Computed properties of MgScPtAg (F-43m)

This crystal was derived from MgScPtCu (F-43m) by replacing Cu by Ag.

Method
VASP relaxed the cell in r2SCAN, with PBE PAW potentials (Mg, Sc_sv, Ag, Pt), a 500 eV cutoff, Gaussian smearing of 0.1 eV. A copy was also relaxed with PBEsol (VASP).

Computing times, on virtual CPUs of a shared Intel Xeon server
Method | k-points | One run
r2SCAN (VASP) | 10×10×10 | 2.6 min on 1 CPU
PBEsol (VASP) | 10×10×10 | 40 s on 1 CPU
rSCAN (VASP) | 10×10×10 | 3.3 min on 1 CPU
r2SCAN-L (VASP) | 10×10×10 | 2.6 min on 1 CPU
HSE06 (VASP) | 8×8×8 | 7.2 min on 6 CPUs
M06-SX (VASP) | 8×8×8 | 6.7 min on 6 CPUs
One run is the wall time to compute the 4-atom cell from scratch, at fixed geometry with those k-points, plus any analysis of its bands, orbitals and charges, which differs between methods. HSE06 (VASP) takes its exact exchange from every second k-point along each axis. M06-SX (VASP) takes its exact exchange from every second k-point along each axis.

The thermal expansion is from quasi-harmonic theory to first order, for the perfect crystal. Against 74 measured crystals, r2SCAN's mean coefficient was typically 10% off, and one time in ten 30% or more. PBEsol's was no worse, at 9% and 21%. The phonons were computed in supercells, with k-meshes of their own and a smearing of 0.3 eV. The learned potential's expansion is only a rough guide: typically 10% off PBEsol's, and at times a third or more. A metal's electrons add a small part, which the learned potential leaves out. The heat capacity is that of harmonic phonons and any free electrons at the static lattice, with the work of expansion. Against 65 measured crystals, the heat capacity in r2SCAN or PBEsol was typically 1.5% off, and one time in ten 5% or more.

Structure
The crystal is cubic (F-43m). Its primitive cell in extended XYZ format, in Å:
4
Lattice="0 3.2764 3.2764 3.2764 0 3.2764 3.2764 3.2764 0" pbc="T T T"
Mg 3.276 3.276 3.276
Sc 0 0 0
Ag 1.638 1.638 1.638
Pt 4.915 4.915 4.915

Stability
At 0 K, r2SCAN finds no imaginary vibration at the zone centre.

Properties
Formation energy (eV/atom): r2SCAN gives −0.741, PBEsol gives −0.694
Volume per atom (Å³): r2SCAN gives 17.59, PBEsol gives 17.23
Mean linear thermal expansion coefficient at 300 K (10⁻⁶/K): r2SCAN gives 14.3, PBEsol gives 14.1
Heat capacity at constant pressure at 300 K (J/(K·mol of atoms)): r2SCAN gives 24.6, PBEsol gives 24.6

It has no band gap in r2SCAN. It has none in HSE06 or M06-SX either.